Relaxed structures: YGa2Al3N6

Biaxial strain was applied to YGa2Al3N6 in the (11-20) plane. Positive strain is tensile. Indices refer to the conventional cell of the ordered crystal (P3m1). The atoms and the rest of the lattice relaxed, so that the only stress is the imposed one.

YGa2Al3N6 (P3m1), +1% biaxial strain in the (11-20) plane, relaxed in PBE (VASP):
{"group": "Cm", "cell": {"a": 5.689, "b": 3.232, "c": 16.09, "beta": 90.0}, "sites": [["Al", "2a", 0.1672, 0.5, 0.1495], ["Al", "2a", 0.3328, 0, 0.676], ["Al", "2a", 0.3338, 0, 0.9951], ["Ga", "2a", 0.1653, 0.5, 0.5174], ["Ga", "2a", 0.166, 0.5, 0.8359], ["N", "2a", 0.1646, 0.5, 0.6419], ["N", "2a", 0.1656, 0.5, 0.9605], ["N", "2a", 0.1663, 0.5, 0.2674], ["N", "2a", 0.3334, 0, 0.476], ["N", "2a", 0.3344, 0, 0.7957], ["N", "2a", 0.3352, 0, 0.1145], ["Y", "2a", 0.3353, 0, 0.33]]}

YGa2Al3N6 (P3m1), +2% biaxial strain in the (11-20) plane, relaxed in PBE (VASP):
{"group": "Cm", "cell": {"a": 5.745, "b": 3.215, "c": 16.25, "beta": 90.0}, "sites": [["Al", "2a", 0.1677, 0.5, 0.1498], ["Al", "2a", 0.3322, 0, 0.6763], ["Al", "2a", 0.3342, 0, 0.9953], ["Ga", "2a", 0.1641, 0.5, 0.5175], ["Ga", "2a", 0.1655, 0.5, 0.8361], ["N", "2a", 0.1627, 0.5, 0.6417], ["N", "2a", 0.1647, 0.5, 0.9603], ["N", "2a", 0.1661, 0.5, 0.2674], ["N", "2a", 0.3334, 0, 0.4756], ["N", "2a", 0.3353, 0, 0.7956], ["N", "2a", 0.3368, 0, 0.1144], ["Y", "2a", 0.3371, 0, 0.3299]]}

YGa2Al3N6 (P3m1), +3% biaxial strain in the (11-20) plane, relaxed in PBE (VASP):
{"group": "Cm", "cell": {"a": 5.802, "b": 3.2, "c": 16.409, "beta": 90.0}, "sites": [["Al", "2a", 0.1682, 0.5, 0.1501], ["Al", "2a", 0.3317, 0, 0.6765], ["Al", "2a", 0.3343, 0, 0.9956], ["Ga", "2a", 0.1633, 0.5, 0.5176], ["Ga", "2a", 0.1651, 0.5, 0.8363], ["N", "2a", 0.1613, 0.5, 0.6416], ["N", "2a", 0.1639, 0.5, 0.9603], ["N", "2a", 0.1658, 0.5, 0.2673], ["N", "2a", 0.3335, 0, 0.4754], ["N", "2a", 0.336, 0, 0.7954], ["N", "2a", 0.338, 0, 0.1143], ["Y", "2a", 0.3386, 0, 0.3297]]}

YGa2Al3N6 (P3m1), +3% biaxial strain in the (11-20) plane, other dimensions held, relaxed in PBE (VASP):
{"group": "Cm", "cell": {"a": 5.802, "b": 3.252, "c": 16.409, "beta": 90.0}, "sites": [["Al", "2a", 0.1678, 0.5, 0.1501], ["Al", "2a", 0.3322, 0, 0.6764], ["Al", "2a", 0.3339, 0, 0.9956], ["Ga", "2a", 0.1646, 0.5, 0.5173], ["Ga", "2a", 0.1658, 0.5, 0.8362], ["N", "2a", 0.1632, 0.5, 0.6417], ["N", "2a", 0.1649, 0.5, 0.9605], ["N", "2a", 0.1662, 0.5, 0.2676], ["N", "2a", 0.3333, 0, 0.4754], ["N", "2a", 0.335, 0, 0.7956], ["N", "2a", 0.3363, 0, 0.1145], ["Y", "2a", 0.3368, 0, 0.3292]]}
